Sr4Zn (Pm-3m)

This crystal was modelled from Sr4Ag (Pm-3m) by replacing Ag by Zn.

How was it computed?
Structure relaxed by r2SCAN in our DFT code. Relaxed separately: the hybrid HSE06 (our DFT code).

Computing times, on virtual CPUs of a shared AMD EPYC server
Method | k-points | One run
r2SCAN (our DFT code) | 6×6×6 | 24 s on 1 CPU
MS2 (GPAW) | 6×6×6 | not given
HSE06 (our DFT code) | 5×5×5 | 27 s on 4 CPUs
One run is the wall time to compute the 5-atom cell from scratch, at fixed geometry with those k-points, plus any analysis of its bands, orbitals and charges, which differs between methods.

The plasma energy is the unscreened one, from the bands' slopes on the Fermi surface, which was sampled on a fine grid of its own, and not on the k-mesh. It is not the plasmon's energy, which is shifted by transitions between bands. Among metals that have been measured, Drude fits to optical data mostly come within 10% of such values for simple and noble metals. They are up to about 40% lower for transition metals and their compounds, and lower still for strongly correlated ones. The resistivity is only the part that phonons cause in a perfect, ordered crystal, by the Boltzmann equation with harmonic phonons and no thermal expansion. In tests, half of 74 compounds measured 1.1 to 2 times r2SCAN's value, or 1.2 to 2.1 times PBEsol's, in part from their defects. A quarter measured more, carbides often several times as much, and a few about a third less than was computed. HSE06 tends to make a metal's bands too wide and its moments too large, so a GGA is often nearer to measurement.

What does the calculation predict?
Formation energy (eV/atom): r2SCAN gives −0.004, HSE06 gives 0.020
Volume per atom (Å³): r2SCAN gives 50.14, HSE06 gives 51.42
Resistivity from phonons at 300 K (mean over directions), in μΩ cm: r2SCAN gives 59.4
Drude plasma energy (mean over directions), in eV: r2SCAN gives 3.00

It has no band gap in r2SCAN, and the states at the Fermi level are mainly Sr d and Sr p. It has none in HSE06 either. PBEsol in our DFT code disagrees on the resistivity from phonons at 300 K (mean over directions), giving 95.0 μΩ cm. Local-orbital WC in the program SIESTA disagrees on the volume per atom, giving 42.93 Å³.

What is known of its stability?
At 0 K, r2SCAN finds no imaginary vibration in a supercell of 40 atoms, though HSE06 finds almost no stiffness against one strain.

Where are the atoms?
The crystal is cubic (Pm-3m). Its primitive cell in JSON:
{"lattice_angstrom": [[6.3056, 0.0, 0.0], [0.0, 6.3056, 0.0], [0.0, 0.0, 6.3056]], "species": ["Sr", "Sr", "Sr", "Sr", "Zn"], "fractional": [[0.0, 0.0, 0.0], [0.0, 0.5, 0.5], [0.5, 0.0, 0.5], [0.5, 0.5, 0.0], [0.5, 0.5, 0.5]]}